Relaxed structures: C8H4N2

Hydrostatic pressure was applied to C8H4N2. The atoms and the lattice relaxed at each pressure.

C8H4N2 (P21/c), relaxed in HSE06+D3 (VASP):
{"group": "P2_1/c", "cell": {"a": 3.919, "b": 6.962, "c": 11.874, "beta": 99.37}, "sites": [["C", "4e", 0.0067, 0.5321, 0.8843], ["C", "4e", 0.1339, 0.1678, 0.5499], ["C", "4e", 0.1413, 0.1365, 0.4342], ["C", "4e", 0.277, 0.1598, 0.1025], ["H", "4e", 0.0109, 0.5588, 0.7949], ["H", "4e", 0.2561, 0.2427, 0.3854], ["N", "4e", 0.3949, 0.0209, 0.1457]]}

C8H4N2 (P21/c), relaxed in rVV10 (our DFT code):
{"group": "P2_1/c", "cell": {"a": 3.773, "b": 7.056, "c": 11.67, "beta": 99.63}, "sites": [["C", "4e", 0.0066, 0.5354, 0.8817], ["C", "4e", 0.1314, 0.1709, 0.5488], ["C", "4e", 0.1379, 0.1358, 0.4303], ["C", "4e", 0.2722, 0.1551, 0.1002], ["H", "4e", 0.011, 0.5642, 0.7905], ["H", "4e", 0.2507, 0.2413, 0.3787], ["N", "4e", 0.3897, 0.0146, 0.1435]]}

C8H4N2 (P21/c), relaxed in r2SCAN+D3(BJ) (our DFT code):
{"group": "P2_1/c", "cell": {"a": 3.766, "b": 7.073, "c": 11.681, "beta": 99.67}, "sites": [["C", "4e", 0.0084, 0.5357, 0.8827], ["C", "4e", 0.1294, 0.1696, 0.5481], ["C", "4e", 0.1381, 0.1343, 0.4307], ["C", "4e", 0.269, 0.1574, 0.0991], ["H", "4e", 0.0141, 0.565, 0.7923], ["H", "4e", 0.2508, 0.2387, 0.3795], ["N", "4e", 0.3855, 0.0183, 0.1419]]}

C8H4N2 (P21/c), at 1.5 GPa, relaxed in HSE06+D3 (VASP):
{"group": "P2_1/c", "cell": {"a": 3.717, "b": 6.967, "c": 11.36, "beta": 100.83}, "sites": [["C", "4e", 0.0129, 0.5404, 0.8807], ["C", "4e", 0.1295, 0.1728, 0.5482], ["C", "4e", 0.1427, 0.1333, 0.4289], ["C", "4e", 0.2718, 0.1507, 0.1001], ["H", "4e", 0.0242, 0.5737, 0.7887], ["H", "4e", 0.2611, 0.2369, 0.3765], ["N", "4e", 0.391, 0.009, 0.1437]]}

C8H4N2 (P21/c), at 1.5 GPa, relaxed in rVV10 (our DFT code):
{"group": "P2_1/c", "cell": {"a": 3.635, "b": 7.046, "c": 11.178, "beta": 100.96}, "sites": [["C", "4e", 0.0137, 0.5443, 0.8784], ["C", "4e", 0.1279, 0.1752, 0.5467], ["C", "4e", 0.1411, 0.1314, 0.4249], ["C", "4e", 0.2688, 0.1475, 0.0975], ["H", "4e", 0.0254, 0.5803, 0.7848], ["H", "4e", 0.2596, 0.2333, 0.3697], ["N", "4e", 0.3881, 0.0048, 0.1411]]}

C8H4N2 (P21/c), at 1.5 GPa, relaxed in r2SCAN+D3(BJ) (our DFT code):
{"group": "P2_1/c", "cell": {"a": 3.614, "b": 7.043, "c": 11.17, "beta": 100.94}, "sites": [["C", "4e", 0.015, 0.5441, 0.8791], ["C", "4e", 0.126, 0.1742, 0.5463], ["C", "4e", 0.141, 0.1308, 0.4252], ["C", "4e", 0.2666, 0.1493, 0.0968], ["H", "4e", 0.0276, 0.5804, 0.7862], ["H", "4e", 0.259, 0.2322, 0.3704], ["N", "4e", 0.3861, 0.0078, 0.1401]]}

C8H4N2 (P21/c), at 3 GPa, relaxed in HSE06+D3 (VASP):
{"group": "P2_1/c", "cell": {"a": 3.605, "b": 6.952, "c": 11.045, "beta": 101.49}, "sites": [["C", "4e", 0.0174, 0.5455, 0.8785], ["C", "4e", 0.1273, 0.1755, 0.547], ["C", "4e", 0.1449, 0.1311, 0.4254], ["C", "4e", 0.2704, 0.146, 0.0985], ["H", "4e", 0.0332, 0.5831, 0.7851], ["H", "4e", 0.2673, 0.2328, 0.3708], ["N", "4e", 0.3914, 0.0029, 0.1425]]}

C8H4N2 (P21/c), at 3 GPa, relaxed in rVV10 (our DFT code):
{"group": "P2_1/c", "cell": {"a": 3.542, "b": 7.031, "c": 10.904, "beta": 101.54}, "sites": [["C", "4e", 0.0181, 0.5488, 0.8766], ["C", "4e", 0.1258, 0.1775, 0.5454], ["C", "4e", 0.1431, 0.1294, 0.4216], ["C", "4e", 0.2681, 0.1438, 0.096], ["H", "4e", 0.0349, 0.5887, 0.7818], ["H", "4e", 0.2656, 0.2294, 0.3644], ["N", "4e", 0.3904, 0.0002, 0.1402]]}

C8H4N2 (P21/c), at 3 GPa, relaxed in r2SCAN+D3(BJ) (our DFT code):
{"group": "P2_1/c", "cell": {"a": 3.52, "b": 7.016, "c": 10.882, "beta": 101.5}, "sites": [["C", "4e", 0.0192, 0.5487, 0.8772], ["C", "4e", 0.1242, 0.1767, 0.545], ["C", "4e", 0.1431, 0.1289, 0.4218], ["C", "4e", 0.2664, 0.1451, 0.0955], ["H", "4e", 0.0367, 0.5888, 0.783], ["H", "4e", 0.2654, 0.2286, 0.365], ["N", "4e", 0.3889, 0.0026, 0.1395]]}

C8H4N2 (P21/c), at 4.5 GPa, relaxed in HSE06+D3 (VASP):
{"group": "P2_1/c", "cell": {"a": 3.521, "b": 6.939, "c": 10.816, "beta": 101.75}, "sites": [["C", "4e", 0.0209, 0.5493, 0.877], ["C", "4e", 0.1261, 0.1773, 0.5457], ["C", "4e", 0.1469, 0.1294, 0.4225], ["C", "4e", 0.2706, 0.1431, 0.0971], ["H", "4e", 0.0403, 0.59, 0.7825], ["H", "4e", 0.2731, 0.2296, 0.3661], ["N", "4e", 0.3939, 0.5005, 0.6418]]}

C8H4N2 (P21/c), at 4.5 GPa, relaxed in rVV10 (our DFT code):
{"group": "P2_1/c", "cell": {"a": 3.47, "b": 7.017, "c": 10.705, "beta": 101.85}, "sites": [["C", "4e", 0.0215, 0.5518, 0.8753], ["C", "4e", 0.1242, 0.1791, 0.5444], ["C", "4e", 0.1445, 0.1281, 0.4192], ["C", "4e", 0.268, 0.1414, 0.095], ["H", "4e", 0.0424, 0.5944, 0.7798], ["H", "4e", 0.2701, 0.227, 0.3605], ["N", "4e", 0.3934, 0.5026, 0.6396]]}

C8H4N2 (P21/c), at 4.5 GPa, relaxed in r2SCAN+D3(BJ) (our DFT code):
{"group": "P2_1/c", "cell": {"a": 3.45, "b": 6.994, "c": 10.676, "beta": 101.84}, "sites": [["C", "4e", 0.0227, 0.5519, 0.8758], ["C", "4e", 0.1228, 0.1785, 0.544], ["C", "4e", 0.1449, 0.1277, 0.4193], ["C", "4e", 0.2667, 0.1424, 0.0946], ["H", "4e", 0.0444, 0.5948, 0.7808], ["H", "4e", 0.2707, 0.2261, 0.361], ["N", "4e", 0.3922, 0.5007, 0.6392]]}
